Relaxed structures: MgO

In MgO, one Mg atom in 16 was replaced by Na or Ga. All runs used one cell of 32 atoms, in which the atoms and the lattice relaxed.

Na substituting for Mg in MgO (Fm-3m), 1 in 16, relaxed in r2SCAN (VASP):
{"group": "Im-3m", "cell": {"a": 8.434}, "sites": [["Mg", "6b", 0, 0, 0.5], ["Mg", "24h", 0, 0.2489, 0.2489], ["Na", "2a", 0, 0, 0], ["O", "8c", 0.25, 0.25, 0.25], ["O", "12d", 0, 0.25, 0.5], ["O", "12e", 0, 0, 0.2621]]}

Na substituting for Mg in MgO (Fm-3m), 1 in 16, relaxed in PBEsol (Quantum ESPRESSO):
{"group": "Im-3m", "cell": {"a": 8.472}, "sites": [["Mg", "6b", 0, 0, 0.5], ["Mg", "24h", 0, 0.249, 0.249], ["Na", "2a", 0, 0, 0], ["O", "8c", 0.25, 0.25, 0.25], ["O", "12d", 0, 0.25, 0.5], ["O", "12e", 0, 0, 0.2623]]}

Na substituting for Mg in MgO (Fm-3m), 1 in 16, relaxed in LDA (VASP):
{"group": "Im-3m", "cell": {"a": 8.363}, "sites": [["Mg", "6b", 0, 0, 0.5], ["Mg", "24h", 0, 0.2488, 0.2488], ["Na", "2a", 0, 0, 0], ["O", "8c", 0.25, 0.25, 0.25], ["O", "12d", 0, 0.25, 0.5], ["O", "12e", 0, 0, 0.2617]]}

Na substituting for Mg in MgO (Fm-3m), 1 in 16, relaxed in HSE06 (VASP):
{"group": "Im-3m", "cell": {"a": 8.446}, "sites": [["Mg", "6b", 0, 0, 0.5], ["Mg", "24h", 0, 0.2489, 0.2489], ["Na", "2a", 0, 0, 0], ["O", "8c", 0.25, 0.25, 0.25], ["O", "12d", 0, 0.25, 0.5], ["O", "12e", 0, 0, 0.2624]]}

Ga substituting for Mg in MgO (Fm-3m), 1 in 16, spin-polarized, relaxed in r2SCAN (VASP):
{"group": "Im-3m", "cell": {"a": 8.45}, "sites": [["Ga", "2a", 0, 0, 0], ["Mg", "6b", 0, 0, 0.5], ["Mg", "24h", 0, 0.2512, 0.2512], ["O", "8c", 0.25, 0.25, 0.25], ["O", "12d", 0, 0.25, 0.5], ["O", "12e", 0, 0, 0.2586]]}

Ga substituting for Mg in MgO (Fm-3m), 1 in 16, spin-polarized, relaxed in PBEsol (Quantum ESPRESSO):
{"group": "Im-3m", "cell": {"a": 8.485}, "sites": [["Ga", "2a", 0, 0, 0], ["Mg", "6b", 0, 0, 0.5], ["Mg", "24h", 0, 0.2511, 0.2511], ["O", "8c", 0.25, 0.25, 0.25], ["O", "12d", 0, 0.25, 0.5], ["O", "12e", 0, 0, 0.2566]]}

Ga substituting for Mg in MgO (Fm-3m), 1 in 16, spin-polarized, relaxed in LDA (VASP):
{"group": "Im-3m", "cell": {"a": 8.382}, "sites": [["Ga", "2a", 0, 0, 0], ["Mg", "6b", 0, 0, 0.5], ["Mg", "24h", 0, 0.2511, 0.2511], ["O", "8c", 0.25, 0.25, 0.25], ["O", "12d", 0, 0.25, 0.5], ["O", "12e", 0, 0, 0.2572]]}

Ga substituting for Mg in MgO (Fm-3m), 1 in 16, spin-polarized, relaxed in HSE06 (VASP):
{"group": "Im-3m", "cell": {"a": 8.457}, "sites": [["Ga", "2a", 0, 0, 0], ["Mg", "6b", 0, 0, 0.5], ["Mg", "24h", 0, 0.2513, 0.2513], ["O", "8c", 0.25, 0.25, 0.25], ["O", "12d", 0, 0.25, 0.5], ["O", "12e", 0, 0, 0.2592]]}
